Relaxed structures: SrTiO3

Biaxial strain was applied to SrTiO3 in the (010) plane. Positive strain is tensile. The atoms and the rest of the lattice relaxed, so that the only stress is the imposed one.

SrTiO3 (Amm2), -2% biaxial strain in the (010) plane, relaxed in PBE (VASP):
{"group": "Amm2", "cell": {"a": 3.851, "b": 5.655, "c": 5.499}, "sites": [["O", "2a", 0, 0, 0.4866], ["O", "4e", 0.5, 0.2487, 0.7403], ["Sr", "2a", 0, 0, 0.0039], ["Ti", "2b", 0.5, 0, 0.5087]]}

SrTiO3 (Amm2), -1% biaxial strain in the (010) plane, relaxed in PBE (VASP):
{"group": "Amm2", "cell": {"a": 3.891, "b": 5.621, "c": 5.555}, "sites": [["O", "2a", 0, 0, 0.4867], ["O", "4e", 0.5, 0.2492, 0.739], ["Sr", "2a", 0, 0, 0.0055], ["Ti", "2b", 0.5, 0, 0.5096]]}

SrTiO3 (Amm2), -1% biaxial strain in the (010) plane, relaxed in r2SCAN (VASP):
{"group": "Amm2", "cell": {"a": 3.875, "b": 5.57, "c": 5.482}, "sites": [["O", "2a", 0, 0, 0.4939], ["O", "4e", 0.5, 0.2499, 0.2444], ["Sr", "2a", 0, 0, 0.9977], ["Ti", "2b", 0.5, 0, 0.4995]]}

SrTiO3 (Amm2), +1% biaxial strain in the (010) plane, relaxed in PBE (VASP):
{"group": "Amm2", "cell": {"a": 3.969, "b": 5.564, "c": 5.668}, "sites": [["O", "2a", 0, 0, 0.4856], ["O", "4e", 0.5, 0.25, 0.7352], ["Sr", "2a", 0, 0, 0.0111], ["Ti", "2b", 0.5, 0, 0.5128]]}

SrTiO3 (Amm2), +1% biaxial strain in the (010) plane, relaxed in r2SCAN (VASP):
{"group": "Amm2", "cell": {"a": 3.953, "b": 5.506, "c": 5.593}, "sites": [["O", "2a", 0, 0, 0.4922], ["O", "4e", 0.5, 0.2497, 0.2418], ["Sr", "2a", 0, 0, 0.0011], ["Ti", "2b", 0.5, 0, 0.503]]}

SrTiO3 (Amm2), +1% biaxial strain in the (010) plane, relaxed in PBEsol (SIESTA):
{"group": "Amm2", "cell": {"a": 3.937, "b": 5.488, "c": 5.574}, "sites": [["O", "2a", 0, 0, 0.4914], ["O", "4e", 0.5, 0.2494, 0.2413], ["Sr", "2a", 0, 0, 0.0021], ["Ti", "2b", 0.5, 0, 0.5037]]}

SrTiO3 (Amm2), +2% biaxial strain in the (010) plane, relaxed in PBE (VASP):
{"group": "Amm2", "cell": {"a": 4.009, "b": 5.541, "c": 5.724}, "sites": [["O", "2a", 0, 0, 0.4843], ["O", "4e", 0.5, 0.2496, 0.2325], ["Sr", "2a", 0, 0, 0.0157], ["Ti", "2b", 0.5, 0, 0.515]]}

SrTiO3 (Amm2), +2% biaxial strain in the (010) plane, relaxed in r2SCAN (VASP):
{"group": "Amm2", "cell": {"a": 3.992, "b": 5.481, "c": 5.648}, "sites": [["O", "2a", 0, 0, 0.4903], ["O", "4e", 0.5, 0.2495, 0.2389], ["Sr", "2a", 0, 0, 0.0054], ["Ti", "2b", 0.5, 0, 0.5063]]}

SrTiO3 (Amm2), +2% biaxial strain in the (010) plane, relaxed in PBEsol (SIESTA):
{"group": "Amm2", "cell": {"a": 3.976, "b": 5.461, "c": 5.629}, "sites": [["O", "2a", 0, 0, 0.4896], ["O", "4e", 0.5, 0.249, 0.2387], ["Sr", "2a", 0, 0, 0.0057], ["Ti", "2b", 0.5, 0, 0.5071]]}

SrTiO3 (Amm2), +2% biaxial strain in the (010) plane, other dimensions held, relaxed in PBE (VASP):
{"group": "Amm2", "cell": {"a": 4.009, "b": 5.592, "c": 5.724}, "sites": [["O", "2a", 0, 0, 0.4835], ["O", "4e", 0.5, 0.2496, 0.7318], ["Sr", "2a", 0, 0, 0.0166], ["Ti", "2b", 0.5, 0, 0.5162]]}

SrTiO3 (Amm2), +2% biaxial strain in the (010) plane, other dimensions held, relaxed in r2SCAN (VASP):
{"group": "Amm2", "cell": {"a": 3.992, "b": 5.537, "c": 5.648}, "sites": [["O", "2a", 0, 0, 0.4892], ["O", "4e", 0.5, 0.2499, 0.2374], ["Sr", "2a", 0, 0, 0.0073], ["Ti", "2b", 0.5, 0, 0.5086]]}

SrTiO3 (Amm2), +2% biaxial strain in the (010) plane, other dimensions held, relaxed in PBEsol (SIESTA):
{"group": "Amm2", "cell": {"a": 3.976, "b": 5.518, "c": 5.629}, "sites": [["O", "2a", 0, 0, 0.4884], ["O", "4e", 0.5, 0.2494, 0.2374], ["Sr", "2a", 0, 0, 0.0072], ["Ti", "2b", 0.5, 0, 0.5094]]}
